Relaxed structures: Li3P

Hydrostatic pressure was applied to Li3P. The atoms and the lattice relaxed at each pressure.

Li3P (P63/mmc), relaxed in LDA (ABINIT):
{"group": "P6_3/mmc", "cell": {"a": 4.137, "c": 7.391}, "sites": [["Li", "2b", 0, 0, 0.25], ["Li", "4f", "1/3", "2/3", 0.5847], ["P", "2c", "1/3", "2/3", 0.25]]}

Li3P (P63/mmc), at 3 GPa, relaxed in r2SCAN (VASP) (doubtful):
{"group": "P6_3/mmc", "cell": {"a": 4.129, "c": 7.361}, "sites": [["Li", "2b", 0, 0, 0.25], ["Li", "4f", "1/3", "2/3", 0.5846], ["P", "2c", "1/3", "2/3", 0.25]]}

Li3P (P63/mmc), at 3 GPa, relaxed in PBEsol (GPAW):
{"group": "P6_3/mmc", "cell": {"a": 4.143, "c": 7.381}, "sites": [["Li", "2b", 0, 0, 0.25], ["Li", "4f", "1/3", "2/3", 0.5845], ["P", "2c", "1/3", "2/3", 0.25]]}

Li3P (P63/mmc), at 3 GPa, relaxed in LDA (ABINIT):
{"group": "P6_3/mmc", "cell": {"a": 4.059, "c": 7.229}, "sites": [["Li", "2b", 0, 0, 0.25], ["Li", "4f", "1/3", "2/3", 0.5851], ["P", "2c", "1/3", "2/3", 0.25]]}

Li3P (P63/mmc), at 6 GPa, relaxed in r2SCAN (VASP) (doubtful):
{"group": "P6_3/mmc", "cell": {"a": 4.064, "c": 7.205}, "sites": [["Li", "2b", 0, 0, 0.25], ["Li", "4f", "1/3", "2/3", 0.5848], ["P", "2c", "1/3", "2/3", 0.25]]}

Li3P (P63/mmc), at 6 GPa, relaxed in PBEsol (GPAW):
{"group": "P6_3/mmc", "cell": {"a": 4.074, "c": 7.24}, "sites": [["Li", "2b", 0, 0, 0.25], ["Li", "4f", "1/3", "2/3", 0.585], ["P", "2c", "1/3", "2/3", 0.25]]}

Li3P (P63/mmc), at 6 GPa, relaxed in LDA (ABINIT):
{"group": "P6_3/mmc", "cell": {"a": 3.995, "c": 7.099}, "sites": [["Li", "2b", 0, 0, 0.25], ["Li", "4f", "1/3", "2/3", 0.5855], ["P", "2c", "1/3", "2/3", 0.25]]}

Li3P (P63/mmc), at 9 GPa, relaxed in r2SCAN (VASP):
{"group": "P6_3/mmc", "cell": {"a": 4.014, "c": 7.103}, "sites": [["Li", "2b", 0, 0, 0.25], ["Li", "4f", "1/3", "2/3", 0.5852], ["P", "2c", "1/3", "2/3", 0.25]]}

Li3P (P63/mmc), at 9 GPa, relaxed in PBEsol (GPAW):
{"group": "P6_3/mmc", "cell": {"a": 4.017, "c": 7.122}, "sites": [["Li", "2b", 0, 0, 0.25], ["Li", "4f", "1/3", "2/3", 0.5853], ["P", "2c", "1/3", "2/3", 0.25]]}

Li3P (P63/mmc), at 9 GPa, relaxed in LDA (ABINIT):
{"group": "P6_3/mmc", "cell": {"a": 3.942, "c": 6.99}, "sites": [["Li", "2b", 0, 0, 0.25], ["Li", "4f", "1/3", "2/3", 0.5861], ["P", "2c", "1/3", "2/3", 0.25]]}

Li3P (P63/mmc), at 12 GPa, relaxed in r2SCAN (VASP) (doubtful):
{"group": "P6_3/mmc", "cell": {"a": 3.969, "c": 6.998}, "sites": [["Li", "2b", 0, 0, 0.25], ["Li", "4f", "1/3", "2/3", 0.587], ["P", "2c", "1/3", "2/3", 0.25]]}

Li3P (P63/mmc), at 12 GPa, relaxed in PBEsol (GPAW):
{"group": "P6_3/mmc", "cell": {"a": 3.968, "c": 7.021}, "sites": [["Li", "2b", 0, 0, 0.25], ["Li", "4f", "1/3", "2/3", 0.5857], ["P", "2c", "1/3", "2/3", 0.25]]}

Li3P (P63/mmc), at 12 GPa, relaxed in LDA (ABINIT):
{"group": "P6_3/mmc", "cell": {"a": 3.896, "c": 6.893}, "sites": [["Li", "2b", 0, 0, 0.25], ["Li", "4f", "1/3", "2/3", 0.5862], ["P", "2c", "1/3", "2/3", 0.25]]}
